Relaxed structures: AlTaO4

Films of AlTaO4 with (001) faces were cut to different thicknesses. Each has the bulk's composition, and bare surfaces. The in-plane lattice was held at the bulk's, and all atoms relaxed.

The (001) surface of AlTaO4 (C2/m), 6.2 Å film, relaxed in PBE (Quantum ESPRESSO):
12
Lattice="6.409 0.0018 0 -1.1292 3.6313 0 0 0 17.5302" pbc="T T F"
O 4.382 3.354 6.451
O 2.792 0.868 6.611
O 0.723 2.216 6.656
Al 2.665 2.82 6.879
Ta 0.805 0.25 7.038
O 2.713 2.835 8.696
O 0.684 0.213 8.834
Ta 2.593 2.797 10.492
Al 0.732 0.228 10.651
O 2.675 0.832 10.874
O 0.605 2.179 10.919
O 4.295 3.327 11.079

The (001) surface of AlTaO4 (C2/m), 12.4 Å film, relaxed in PBE (Quantum ESPRESSO):
24
Lattice="6.409 0.0018 0 -1.1292 3.6313 0 0 0 23.7411" pbc="T T F"
O 4.389 3.356 6.454
O 2.771 0.862 6.571
O 0.711 2.212 6.71
Al 2.659 2.818 6.84
Ta 0.796 0.248 7.083
O 2.734 2.841 8.645
O 0.672 0.209 8.888
Ta 2.597 2.799 10.445
O 2.686 0.835 10.62
Al 0.804 0.25 10.734
O 0.597 2.177 10.984
O 4.325 3.336 11.023
O 2.47 2.759 12.718
O 0.918 0.285 12.757
Al 0.711 2.212 13.007
O 5.238 1.629 13.121
Ta 4.198 3.297 13.296
O 0.843 2.253 14.853
O 4.061 3.254 15.096
Ta 0.719 2.215 16.658
Al 4.137 3.278 16.901
O 0.804 0.25 17.031
O 5.153 1.602 17.17
O 2.406 2.739 17.287

The (001) surface of AlTaO4 (C2/m), 18.6 Å film, relaxed in PBE (Quantum ESPRESSO):
36
Lattice="6.409 0.0018 0 -1.1292 3.6313 0 0 0 29.952" pbc="T T F"
O 4.387 3.355 6.459
O 2.769 0.861 6.577
O 0.709 2.212 6.717
Al 2.656 2.817 6.847
Ta 0.794 0.247 7.088
O 2.734 2.841 8.652
O 0.669 0.208 8.893
Ta 2.6 2.8 10.453
O 2.683 0.834 10.627
Al 0.799 0.248 10.737
O 0.593 2.176 10.99
O 4.323 3.336 11.031
O 2.472 2.76 12.725
O 0.907 0.282 12.755
Al 0.706 2.211 12.988
O 5.228 1.626 13.139
Ta 4.193 3.295 13.325
O 0.853 2.256 14.82
O 4.06 3.254 15.132
Ta 0.72 2.215 16.627
O 0.814 0.253 16.813
Al 4.207 3.299 16.964
O 5.135 1.597 17.197
O 2.441 2.75 17.227
O 0.589 2.175 18.921
O 4.319 3.334 18.962
Al 5.243 1.63 19.215
O 3.359 1.045 19.325
Ta 2.313 2.71 19.499
O 5.374 1.671 21.059
O 2.179 2.669 21.3
Ta 5.248 1.632 22.864
Al 2.257 2.693 23.105
O 4.204 3.299 23.235
O 3.273 1.018 23.375
O 0.526 2.155 23.493
